Relaxed structures: TiWO5

Shear strain was applied to TiWO5 between [100] and [001]. The strain is the decrease of the right angle between them, in hundredths of a radian. Indices refer to the conventional cell of the ordered crystal (Pmn21). Only the atoms relaxed in the strained cells.

TiWO5 (Pmn21), +1.2% shear strain between [100] and [001], relaxed in PBEsol (Quantum ESPRESSO):
{"group": "Pc", "cell": {"a": 3.789, "b": 3.86, "c": 13.05, "beta": 106.19}, "sites": [["O", "2a", 0.0112, 0.0147, 0.5077], ["O", "2a", 0.1569, 0.4743, 0.1528], ["O", "2a", 0.3051, 0.0021, 0.8087], ["O", "2a", 0.6764, 0.0114, 0.6741], ["O", "2a", 0.8452, 0.4999, 0.352], ["Ti", "2a", 0.8494, 0.0602, 0.3536], ["W", "2a", 0.1559, 0.0662, 0.6511]]}

TiWO5 (Pmn21), +2.4% shear strain between [100] and [001], relaxed in PBEsol (Quantum ESPRESSO):
{"group": "Pc", "cell": {"a": 3.789, "b": 3.86, "c": 13.007, "beta": 105.56}, "sites": [["O", "2a", 0.0147, 0.0146, 0.5076], ["O", "2a", 0.1608, 0.4744, 0.1527], ["O", "2a", 0.3013, 0.0021, 0.8086], ["O", "2a", 0.6788, 0.0113, 0.6741], ["O", "2a", 0.8384, 0.4998, 0.3522], ["Ti", "2a", 0.8452, 0.0601, 0.3536], ["W", "2a", 0.1608, 0.066, 0.6511]]}

TiWO5 (Pmn21), +3.6% shear strain between [100] and [001], relaxed in PBEsol (Quantum ESPRESSO):
{"group": "Pc", "cell": {"a": 3.79, "b": 3.86, "c": 12.964, "beta": 104.92}, "sites": [["O", "2a", 0.0182, 0.0145, 0.5075], ["O", "2a", 0.1648, 0.4745, 0.1526], ["O", "2a", 0.2976, 0.002, 0.8086], ["O", "2a", 0.681, 0.0112, 0.6741], ["O", "2a", 0.8318, 0.4996, 0.3525], ["Ti", "2a", 0.8412, 0.0599, 0.3537], ["W", "2a", 0.1654, 0.0658, 0.651]]}
